Relaxed structures: Cd6HgTe7

A uniaxial stress strained Cd6HgTe7 along [0001]. Positive strain is tensile. Indices refer to the conventional cell of the ordered crystal (R3m). On the cubic axes of the simpler crystal in which Cd and Hg aren't told apart, [0001] is of the type <111>. The atoms and the rest of the lattice relaxed, so that the only stress is the imposed one.

Cd6HgTe7 (R3m), relaxed in RPBE (SIESTA):
{"group": "R3m", "cell": {"a": 4.76, "c": 81.562}, "sites": [["Cd", "3a", 0, 0, 0.1429], ["Cd", "3a", 0, 0, 0.2856], ["Cd", "3a", 0, 0, 0.4286], ["Cd", "3a", 0, 0, 0.5714], ["Cd", "3a", 0, 0, 0.7144], ["Cd", "3a", 0, 0, 0.8571], ["Hg", "3a", 0, 0, 0.9999], ["Te", "3a", 0, 0, 0.0357], ["Te", "3a", 0, 0, 0.1786], ["Te", "3a", 0, 0, 0.3214], ["Te", "3a", 0, 0, 0.4643], ["Te", "3a", 0, 0, 0.6071], ["Te", "3a", 0, 0, 0.7501], ["Te", "3a", 0, 0, 0.8928]]}

Cd6HgTe7 (R3m), -3% uniaxial strain along [0001], relaxed in PBE (Quantum ESPRESSO):
{"group": "R3m", "cell": {"a": 4.733, "c": 77.968}, "sites": [["Cd", "3a", 0, 0, 0.1433], ["Cd", "3a", 0, 0, 0.286], ["Cd", "3a", 0, 0, 0.4291], ["Cd", "3a", 0, 0, 0.5717], ["Cd", "3a", 0, 0, 0.7149], ["Cd", "3a", 0, 0, 0.8575], ["Hg", "3a", 0, 0, 0.0004], ["Te", "3a", 0, 0, 0.1068], ["Te", "3a", 0, 0, 0.2495], ["Te", "3a", 0, 0, 0.3926], ["Te", "3a", 0, 0, 0.5352], ["Te", "3a", 0, 0, 0.6784], ["Te", "3a", 0, 0, 0.821], ["Te", "3a", 0, 0, 0.9637]]}

Cd6HgTe7 (R3m), -3% uniaxial strain along [0001], relaxed in RPBE (SIESTA):
{"group": "R3m", "cell": {"a": 4.801, "c": 79.11}, "sites": [["Cd", "3a", 0, 0, 0.1425], ["Cd", "3a", 0, 0, 0.2852], ["Cd", "3a", 0, 0, 0.4283], ["Cd", "3a", 0, 0, 0.571], ["Cd", "3a", 0, 0, 0.7141], ["Cd", "3a", 0, 0, 0.8568], ["Hg", "3a", 0, 0, 0.9995], ["Te", "3a", 0, 0, 0.0361], ["Te", "3a", 0, 0, 0.179], ["Te", "3a", 0, 0, 0.3217], ["Te", "3a", 0, 0, 0.4647], ["Te", "3a", 0, 0, 0.6075], ["Te", "3a", 0, 0, 0.7505], ["Te", "3a", 0, 0, 0.8932]]}

Cd6HgTe7 (R3m), -1.5% uniaxial strain along [0001], relaxed in PBE (Quantum ESPRESSO):
{"group": "R3m", "cell": {"a": 4.713, "c": 79.173}, "sites": [["Cd", "3a", 0, 0, 0.1427], ["Cd", "3a", 0, 0, 0.2854], ["Cd", "3a", 0, 0, 0.4285], ["Cd", "3a", 0, 0, 0.5711], ["Cd", "3a", 0, 0, 0.7142], ["Cd", "3a", 0, 0, 0.8569], ["Hg", "3a", 0, 0, 0.9998], ["Te", "3a", 0, 0, 0.0361], ["Te", "3a", 0, 0, 0.1788], ["Te", "3a", 0, 0, 0.3214], ["Te", "3a", 0, 0, 0.4646], ["Te", "3a", 0, 0, 0.6072], ["Te", "3a", 0, 0, 0.7503], ["Te", "3a", 0, 0, 0.893]]}

Cd6HgTe7 (R3m), -1.5% uniaxial strain along [0001], relaxed in RPBE (SIESTA):
{"group": "R3m", "cell": {"a": 4.783, "c": 80.334}, "sites": [["Cd", "3a", 0, 0, 0.1427], ["Cd", "3a", 0, 0, 0.2854], ["Cd", "3a", 0, 0, 0.4285], ["Cd", "3a", 0, 0, 0.5712], ["Cd", "3a", 0, 0, 0.7143], ["Cd", "3a", 0, 0, 0.857], ["Hg", "3a", 0, 0, 0.9997], ["Te", "3a", 0, 0, 0.0359], ["Te", "3a", 0, 0, 0.1788], ["Te", "3a", 0, 0, 0.3215], ["Te", "3a", 0, 0, 0.4645], ["Te", "3a", 0, 0, 0.6073], ["Te", "3a", 0, 0, 0.7503], ["Te", "3a", 0, 0, 0.893]]}

Cd6HgTe7 (R3m), +1.5% uniaxial strain along [0001], relaxed in PBE (Quantum ESPRESSO):
{"group": "R3m", "cell": {"a": 4.674, "c": 81.585}, "sites": [["Cd", "3a", 0, 0, 0.1427], ["Cd", "3a", 0, 0, 0.2855], ["Cd", "3a", 0, 0, 0.4285], ["Cd", "3a", 0, 0, 0.5712], ["Cd", "3a", 0, 0, 0.7142], ["Cd", "3a", 0, 0, 0.857], ["Hg", "3a", 0, 0, 0.9998], ["Te", "3a", 0, 0, 0.1073], ["Te", "3a", 0, 0, 0.2501], ["Te", "3a", 0, 0, 0.3931], ["Te", "3a", 0, 0, 0.5358], ["Te", "3a", 0, 0, 0.6789], ["Te", "3a", 0, 0, 0.8216], ["Te", "3a", 0, 0, 0.9643]]}

Cd6HgTe7 (R3m), +1.5% uniaxial strain along [0001], relaxed in RPBE (SIESTA):
{"group": "R3m", "cell": {"a": 4.743, "c": 82.78}, "sites": [["Cd", "3a", 0, 0, 0.1427], ["Cd", "3a", 0, 0, 0.2855], ["Cd", "3a", 0, 0, 0.4284], ["Cd", "3a", 0, 0, 0.5713], ["Cd", "3a", 0, 0, 0.7142], ["Cd", "3a", 0, 0, 0.857], ["Hg", "3a", 0, 0, 0], ["Te", "3a", 0, 0, 0.1073], ["Te", "3a", 0, 0, 0.2501], ["Te", "3a", 0, 0, 0.393], ["Te", "3a", 0, 0, 0.5358], ["Te", "3a", 0, 0, 0.6788], ["Te", "3a", 0, 0, 0.8215], ["Te", "3a", 0, 0, 0.9645]]}

Cd6HgTe7 (R3m), +3% uniaxial strain along [0001], relaxed in PBE (Quantum ESPRESSO):
{"group": "R3m", "cell": {"a": 4.655, "c": 82.79}, "sites": [["Cd", "3a", 0, 0, 0.1432], ["Cd", "3a", 0, 0, 0.2858], ["Cd", "3a", 0, 0, 0.429], ["Cd", "3a", 0, 0, 0.5716], ["Cd", "3a", 0, 0, 0.7147], ["Cd", "3a", 0, 0, 0.8574], ["Hg", "3a", 0, 0, 0.0003], ["Te", "3a", 0, 0, 0.0356], ["Te", "3a", 0, 0, 0.1783], ["Te", "3a", 0, 0, 0.321], ["Te", "3a", 0, 0, 0.4641], ["Te", "3a", 0, 0, 0.6067], ["Te", "3a", 0, 0, 0.7498], ["Te", "3a", 0, 0, 0.8925]]}

Cd6HgTe7 (R3m), +3% uniaxial strain along [0001], relaxed in RPBE (SIESTA):
{"group": "R3m", "cell": {"a": 4.727, "c": 84.004}, "sites": [["Cd", "3a", 0, 0, 0.1426], ["Cd", "3a", 0, 0, 0.2854], ["Cd", "3a", 0, 0, 0.4283], ["Cd", "3a", 0, 0, 0.5711], ["Cd", "3a", 0, 0, 0.714], ["Cd", "3a", 0, 0, 0.8568], ["Hg", "3a", 0, 0, 0.9998], ["Te", "3a", 0, 0, 0.1074], ["Te", "3a", 0, 0, 0.2502], ["Te", "3a", 0, 0, 0.3931], ["Te", "3a", 0, 0, 0.536], ["Te", "3a", 0, 0, 0.6789], ["Te", "3a", 0, 0, 0.8217], ["Te", "3a", 0, 0, 0.9647]]}

Cd6HgTe7 (R3m), +3% uniaxial strain along [0001], other dimensions held, relaxed in PBE (Quantum ESPRESSO):
{"group": "R3m", "cell": {"a": 4.693, "c": 82.79}, "sites": [["Cd", "3a", 0, 0, 0.1426], ["Cd", "3a", 0, 0, 0.2855], ["Cd", "3a", 0, 0, 0.4284], ["Cd", "3a", 0, 0, 0.5712], ["Cd", "3a", 0, 0, 0.7142], ["Cd", "3a", 0, 0, 0.8569], ["Hg", "3a", 0, 0, 0.9998], ["Te", "3a", 0, 0, 0.1074], ["Te", "3a", 0, 0, 0.2501], ["Te", "3a", 0, 0, 0.3931], ["Te", "3a", 0, 0, 0.5359], ["Te", "3a", 0, 0, 0.6789], ["Te", "3a", 0, 0, 0.8216], ["Te", "3a", 0, 0, 0.9644]]}

Cd6HgTe7 (R3m), +3% uniaxial strain along [0001], other dimensions held, relaxed in RPBE (SIESTA):
{"group": "R3m", "cell": {"a": 4.76, "c": 84.004}, "sites": [["Cd", "3a", 0, 0, 0.1426], ["Cd", "3a", 0, 0, 0.2854], ["Cd", "3a", 0, 0, 0.4284], ["Cd", "3a", 0, 0, 0.5712], ["Cd", "3a", 0, 0, 0.7141], ["Cd", "3a", 0, 0, 0.8569], ["Hg", "3a", 0, 0, 0.9999], ["Te", "3a", 0, 0, 0.1074], ["Te", "3a", 0, 0, 0.2502], ["Te", "3a", 0, 0, 0.3931], ["Te", "3a", 0, 0, 0.5359], ["Te", "3a", 0, 0, 0.6788], ["Te", "3a", 0, 0, 0.8216], ["Te", "3a", 0, 0, 0.9646]]}
